Y2PdCdSn4 (P4/mmm)

The starting structure is that of YAgSn2 (P4/mmm), with Ag replaced by equal parts of Pd and Cd in one ordered arrangement.

The geometry is from PBEsol (GPAW, 550 eV cutoff) under symmetry constraints. Values from the machine-learned potential PET-OMat-S follow a separate relaxation.

Computing times, on virtual CPUs of a shared server
Method | k-points | One run
PBEsol (GPAW) | 8×8×4 | 2.2 min on 4 CPUs
TPSS (VASP) | 8×8×4 | not given
PET-OMat-S | n/a | under 1 s on 1 CPU
One run is the wall time to compute the 8-atom cell from scratch, at fixed geometry with those k-points, plus any analysis of its bands, orbitals and charges, which differs between methods.

A machine-learned potential finds that this structure, once disturbed, distorts and gains at least 6 meV per atom. The density of states is a broadened average over interpolated bands, and can be 20% or more from the value at the Fermi level itself.

Property | Method and value
Formation energy (eV/atom) | PBEsol gives −0.598, PET-OMat-S gives −0.557
Volume per atom (Å³) | PBEsol gives 22.44, PET-OMat-S gives 23.78
Bulk modulus (GPa) | PET-OMat-S gives 65
Density of states at E_F (states/eV per atom) | PBEsol gives 0.46

It has no band gap in PBEsol.

At 0 K, PET-OMat-S finds it unstable, with imaginary vibration in a supercell of 64 atoms (down to 26i cm⁻¹).

The crystal is tetragonal (P4/mmm). Its primitive cell in POSCAR format:
Y2PdCdSn4
1.0
4.5563 0 0
0 4.5563 0
0 0 8.6463
Y Pd Cd Sn
2 1 1 4
Direct
0 0 0
0 0 0.5
0.5 0.5 0
0.5 0.5 0.5
0 0.5 0.2378
0.5 0 0.2378
0 0.5 0.7622
0.5 0 0.7622